Relaxed structures: Ga3As2Sb

Films of Ga3As2Sb with (100) faces were cut to different thicknesses. Each has the bulk's composition, and bare surfaces. Indices refer to the conventional cell of the ordered crystal (Imm2). On the cubic axes of the simpler crystal in which As and Sb aren't told apart, (100) is of the type {110}. The in-plane lattice was held at the bulk's, and all atoms relaxed.

The (100) surface of Ga3As2Sb (Imm2), 4.1 Å film, relaxed in PBEsol (VASP):
12
Lattice="12.3256 0 0 0 5.8055 0 0 0 15.0567" pbc="T T F"
Sb 0 1.683 6.042
As 4.142 1.671 6.33
As 8.183 1.671 6.33
Ga 2.129 2.716 7.21
Ga 10.197 2.716 7.21
Ga 6.163 2.604 7.336
Ga 0 5.506 7.721
Ga 4.034 5.619 7.846
Ga 8.292 5.619 7.846
As 2.021 4.574 8.727
As 10.305 4.574 8.727
Sb 6.163 4.586 9.015

The (100) surface of Ga3As2Sb (Imm2), 6.2 Å film, relaxed in PBEsol (VASP):
18
Lattice="12.3256 0 0 0 5.8055 0 0 0 17.1133" pbc="T T F"
Sb 0 1.406 6.162
As 4.097 1.421 6.3
As 8.229 1.421 6.3
Ga 6.163 2.565 6.883
Ga 2.149 2.738 6.915
Ga 10.177 2.738 6.915
Ga 0 0.164 8.557
Ga 4.008 0.351 8.557
Ga 8.318 0.351 8.557
As 2.074 4.573 8.557
Sb 6.163 4.595 8.557
As 10.251 4.573 8.557
Ga 6.163 2.565 10.23
Ga 2.149 2.738 10.199
Ga 10.177 2.738 10.199
As 4.097 1.421 10.814
As 8.229 1.421 10.814
Sb 0 1.406 10.951

The (100) surface of Ga3As2Sb (Imm2), 8.2 Å film, relaxed in PBEsol (VASP):
24
Lattice="12.3256 0 0 0 5.8055 0 0 0 19.17" pbc="T T F"
Sb 0 1.44 6.105
As 4.102 1.409 6.296
As 8.224 1.409 6.296
Ga 6.163 2.513 6.972
Ga 2.155 2.666 7.023
Ga 10.171 2.666 7.023
Ga 0 0.033 8.373
Ga 4.017 0.234 8.467
Ga 8.308 0.234 8.467
As 2.077 4.51 8.613
Sb 6.163 4.504 8.635
As 10.249 4.51 8.613
Sb 0 1.601 10.535
As 4.086 1.607 10.557
As 8.239 1.607 10.557
Ga 2.146 3.136 10.703
Ga 10.18 3.136 10.703
Ga 6.163 2.935 10.797
Ga 4.008 5.568 12.147
Ga 8.317 5.568 12.147
Ga 0 5.416 12.198
As 2.061 4.312 12.874
As 10.265 4.312 12.874
Sb 6.163 4.342 13.065
